Relaxed structures: Ge2Si

Films of Ge2Si with (10-10) faces were cut to different thicknesses. Hydrogen caps every broken bond. Indices refer to the conventional cell of the ordered crystal (P-3m1). On the cubic axes of the simpler crystal in which Si and Ge aren't told apart, (10-10) is of the type {211}. The in-plane lattice was held at the bulk's, and all atoms relaxed.

Ge2Si (P-3m1), relaxed in HSE06:
{"group": "P-3m1", "cell": {"a": 3.958, "c": 9.693}, "sites": [["Ge", "2c", 0, 0, 0.1265], ["Ge", "2d", "1/3", "2/3", 0.2137], ["Si", "2d", "1/3", "2/3", 0.462]]}

Ge2Si (P-3m1), relaxed in PBEsol:
{"group": "P-3m1", "cell": {"a": 3.952, "c": 9.671}, "sites": [["Ge", "2c", 0, 0, 0.1265], ["Ge", "2d", "1/3", "2/3", 0.2137], ["Si", "2d", "1/3", "2/3", 0.4622]]}

The (10-10) surface of Ge2Si (P-3m1), 3.4 Å film, hydrogen-capped, relaxed in HSE06:
14
Lattice="3.9584 0 0 0 9.693 0 0 0 18.2081" pbc="T T F"
H 0 1.559 6.519
H 1.151 4.988 7.263
H 2.807 4.988 7.263
H 1.979 7.965 7.691
Ge 0 2.07 7.969
Si 0 4.452 8.004
Ge 1.979 1.212 9.068
Ge 1.979 8.481 9.14
Si 0 5.241 10.205
Ge 0 7.623 10.239
H 1.979 1.728 10.517
H 1.151 4.705 10.945
H 2.807 4.705 10.945
H 0 8.134 11.689

The (10-10) surface of Ge2Si (P-3m1), 3.4 Å film, hydrogen-capped, relaxed in PBEsol:
14
Lattice="3.9515 0 0 0 9.6711 0 0 0 18.2081" pbc="T T F"
H 0 1.546 6.518
H 1.17 4.983 7.263
H 2.782 4.983 7.263
H 1.976 7.94 7.683
Ge 0 2.065 7.975
Si 0 4.443 8.006
Ge 1.976 1.21 9.07
Ge 1.976 8.461 9.138
Si 0 5.228 10.202
Ge 0 7.606 10.234
H 1.976 1.731 10.526
H 1.17 4.688 10.945
H 2.782 4.688 10.945
H 0 8.125 11.69

The (10-10) surface of Ge2Si (P-3m1), 3.4 Å film, hydrogen-capped, relaxed in r2SCAN:
14
Lattice="3.9542 0 0 0 9.6808 0 0 0 18.2081" pbc="T T F"
H 0 1.547 6.539
H 1.15 4.98 7.264
H 2.804 4.98 7.264
H 1.977 7.964 7.685
Ge 0 2.067 7.983
Si 0 4.444 8.006
Ge 1.977 1.21 9.075
Ge 1.977 8.471 9.133
Si 0 5.237 10.202
Ge 0 7.614 10.226
H 1.977 1.717 10.523
H 1.15 4.701 10.944
H 2.804 4.701 10.944
H 0 8.134 11.669

The (10-10) surface of Ge2Si (P-3m1), 6.8 Å film, hydrogen-capped, relaxed in HSE06:
20
Lattice="3.9584 0 0 0 9.693 0 0 0 21.6304" pbc="T T F"
H 0 1.599 6.502
H 1.153 5.016 7.322
H 2.805 5.016 7.322
H 1.979 7.963 7.652
Ge 0 2.083 7.965
Si 0 4.469 8.053
Ge 1.979 1.22 9.086
Ge 1.979 8.471 9.108
Ge 0 7.632 10.249
Si 0 5.227 10.275
Ge 1.979 2.061 11.381
Si 1.979 4.466 11.356
Ge 0 1.222 12.523
Ge 0 8.473 12.544
Si 1.979 5.224 13.577
Ge 1.979 7.61 13.665
H 0 1.73 13.978
H 0.826 4.677 14.308
H 3.133 4.677 14.308
H 1.979 8.094 15.128

The (10-10) surface of Ge2Si (P-3m1), 6.8 Å film, hydrogen-capped, relaxed in PBEsol:
20
Lattice="3.9515 0 0 0 9.6711 0 0 0 21.6304" pbc="T T F"
H 0 1.594 6.502
H 1.173 5.013 7.327
H 2.779 5.013 7.327
H 1.976 7.925 7.652
Ge 0 2.081 7.974
Si 0 4.463 8.061
Ge 1.976 1.214 9.088
Ge 1.976 8.449 9.113
Si 0 5.217 10.279
Ge 0 7.618 10.255
Ge 1.976 2.053 11.375
Si 1.976 4.454 11.352
Ge 0 1.223 12.517
Ge 0 8.457 12.542
Si 1.976 5.208 13.569
Ge 1.976 7.59 13.656
H 0 1.746 13.978
H 0.803 4.658 14.303
H 3.149 4.658 14.303
H 1.976 8.077 15.128

The (10-10) surface of Ge2Si (P-3m1), 6.8 Å film, hydrogen-capped, relaxed in r2SCAN:
20
Lattice="3.9542 0 0 0 9.6808 0 0 0 21.6304" pbc="T T F"
H 0 1.589 6.519
H 1.152 5.008 7.324
H 2.802 5.008 7.324
H 1.977 7.956 7.657
Ge 0 2.08 7.977
Si 0 4.462 8.056
Ge 1.977 1.218 9.094
Ge 1.977 8.462 9.11
Ge 0 7.624 10.247
Si 0 5.222 10.275
Ge 1.977 2.056 11.383
Si 1.977 4.458 11.356
Ge 0 1.219 12.52
Ge 0 8.463 12.537
Si 1.977 5.218 13.574
Ge 1.977 7.601 13.654
H 0 1.725 13.973
H 0.825 4.673 14.307
H 3.129 4.673 14.307
H 1.977 8.091 15.111

The (10-10) surface of Ge2Si (P-3m1), 10.3 Å film, hydrogen-capped, relaxed in HSE06:
26
Lattice="3.9584 0 0 0 9.693 0 0 0 25.0527" pbc="T T F"
H 0 1.623 6.483
H 1.153 5.03 7.364
H 2.805 5.03 7.364
H 1.979 7.974 7.627
Ge 0 2.086 7.953
Si 0 4.468 8.085
Ge 1.979 1.221 9.072
Ge 1.979 8.47 9.088
Ge 0 7.625 10.226
Si 0 5.222 10.31
Ge 1.979 2.062 11.372
Si 1.979 4.473 11.404
Ge 0 1.224 12.533
Ge 0 8.469 12.52
Si 1.979 5.22 13.648
Ge 1.979 7.631 13.681
Si 0 4.471 14.743
Ge 0 2.068 14.826
Ge 1.979 1.223 15.964
Ge 1.979 8.472 15.981
Si 0 5.225 16.967
Ge 0 7.607 17.099
H 1.979 1.719 17.425
H 1.153 4.662 17.689
H 2.805 4.662 17.689
H 0 8.07 18.569

The (10-10) surface of Ge2Si (P-3m1), 10.3 Å film, hydrogen-capped, relaxed in PBEsol:
26
Lattice="3.9515 0 0 0 9.6711 0 0 0 25.0527" pbc="T T F"
H 0 1.621 6.487
H 1.172 5.034 7.376
H 2.779 5.034 7.376
H 1.976 7.942 7.63
Ge 0 2.087 7.965
Si 0 4.465 8.097
Ge 1.976 1.22 9.079
Ge 1.976 8.451 9.097
Ge 0 7.61 10.233
Si 0 5.212 10.318
Ge 1.976 2.057 11.373
Si 1.976 4.464 11.407
Ge 0 1.221 12.532
Ge 0 8.45 12.521
Si 1.976 5.207 13.646
Ge 1.976 7.614 13.679
Si 0 4.459 14.734
Ge 0 2.061 14.819
Ge 1.976 1.22 15.956
Ge 1.976 8.452 15.974
Si 0 5.206 16.956
Ge 0 7.584 17.087
H 1.976 1.729 17.423
H 1.172 4.637 17.677
H 2.779 4.637 17.677
H 0 8.051 18.566

The (10-10) surface of Ge2Si (P-3m1), 10.3 Å film, hydrogen-capped, relaxed in r2SCAN:
26
Lattice="3.9542 0 0 0 9.6808 0 0 0 25.0527" pbc="T T F"
H 0 1.614 6.502
H 1.152 5.024 7.366
H 2.802 5.024 7.366
H 1.977 7.966 7.637
Ge 0 2.084 7.966
Si 0 4.463 8.088
Ge 1.977 1.22 9.08
Ge 1.977 8.461 9.095
Ge 0 7.617 10.228
Si 0 5.218 10.31
Ge 1.977 2.057 11.376
Si 1.977 4.466 11.405
Ge 0 1.222 12.535
Ge 0 8.459 12.518
Si 1.977 5.214 13.648
Ge 1.977 7.624 13.677
Si 0 4.463 14.742
Ge 0 2.064 14.824
Ge 1.977 1.22 15.958
Ge 1.977 8.461 15.972
Si 0 5.218 16.965
Ge 0 7.597 17.087
H 1.977 1.715 17.416
H 1.152 4.657 17.687
H 2.802 4.657 17.687
H 0 8.067 18.551

The (10-10) surface of Ge2Si (P-3m1), 13.7 Å film, hydrogen-capped, relaxed in HSE06:
32
Lattice="3.9584 0 0 0 9.693 0 0 0 28.475" pbc="T T F"
H 0 1.645 6.469
H 1.153 5.041 7.39
H 2.806 5.041 7.39
H 1.979 7.972 7.614
Ge 0 2.091 7.945
Si 0 4.471 8.106
Ge 1.979 1.219 9.058
Ge 1.979 8.466 9.076
Ge 0 7.625 10.217
Si 0 5.223 10.333
Ge 1.979 2.06 11.358
Si 1.979 4.47 11.428
Ge 0 1.227 12.519
Ge 0 8.47 12.508
Si 1.979 5.213 13.68
Ge 1.979 7.622 13.66
Ge 0 2.071 14.815
Si 0 4.48 14.795
Ge 1.979 1.223 15.967
Ge 1.979 8.466 15.956
Si 0 5.223 17.047
Ge 0 7.633 17.117
Si 1.979 4.47 18.142
Ge 1.979 2.068 18.258
Ge 0 1.227 19.399
Ge 0 8.474 19.417
Si 1.979 5.222 20.369
Ge 1.979 7.602 20.53
H 0 1.721 20.861
H 0.827 4.652 21.085
H 3.132 4.652 21.085
H 1.979 8.048 22.005

The (10-10) surface of Ge2Si (P-3m1), 13.7 Å film, hydrogen-capped, relaxed in PBEsol:
32
Lattice="3.9515 0 0 0 9.6711 0 0 0 28.475" pbc="T T F"
H 0 1.659 6.474
H 1.172 5.058 7.409
H 2.78 5.058 7.409
H 1.976 7.948 7.618
Ge 0 2.103 7.959
Si 0 4.479 8.125
Ge 1.976 1.226 9.065
Ge 1.976 8.455 9.085
Ge 0 7.619 10.227
Si 0 5.222 10.348
Ge 1.976 2.06 11.361
Si 1.976 4.466 11.435
Ge 0 1.231 12.522
Ge 0 8.458 12.514
Si 1.976 5.2 13.682
Ge 1.976 7.605 13.659
Ge 0 2.066 14.816
Si 0 4.471 14.793
Ge 1.976 1.213 15.961
Ge 1.976 8.44 15.953
Si 0 5.206 17.04
Ge 0 7.611 17.114
Si 1.976 4.449 18.127
Ge 1.976 2.052 18.248
Ge 0 1.216 19.39
Ge 0 8.445 19.41
Si 1.976 5.192 20.35
Ge 1.976 7.568 20.516
H 0 1.723 20.857
H 0.804 4.613 21.066
H 3.148 4.613 21.066
H 1.976 8.012 22.001

The (10-10) surface of Ge2Si (P-3m1), 13.7 Å film, hydrogen-capped, relaxed in r2SCAN:
32
Lattice="3.9542 0 0 0 9.6808 0 0 0 28.475" pbc="T T F"
H 0 1.64 6.489
H 1.151 5.038 7.393
H 2.803 5.038 7.393
H 1.977 7.966 7.626
Ge 0 2.091 7.959
Si 0 4.468 8.11
Ge 1.977 1.22 9.068
Ge 1.977 8.46 9.085
Ge 0 7.62 10.221
Si 0 5.221 10.334
Ge 1.977 2.057 11.364
Si 1.977 4.465 11.429
Ge 0 1.226 12.523
Ge 0 8.462 12.51
Si 1.977 5.208 13.68
Ge 1.977 7.615 13.659
Ge 0 2.066 14.816
Si 0 4.472 14.795
Ge 1.977 1.219 15.965
Ge 1.977 8.455 15.952
Si 0 5.216 17.046
Ge 0 7.624 17.111
Si 1.977 4.46 18.141
Ge 1.977 2.061 18.254
Ge 0 1.221 19.39
Ge 0 8.461 19.407
Si 1.977 5.212 20.365
Ge 1.977 7.59 20.516
H 0 1.714 20.849
H 0.826 4.643 21.082
H 3.128 4.643 21.082
H 1.977 8.041 21.986
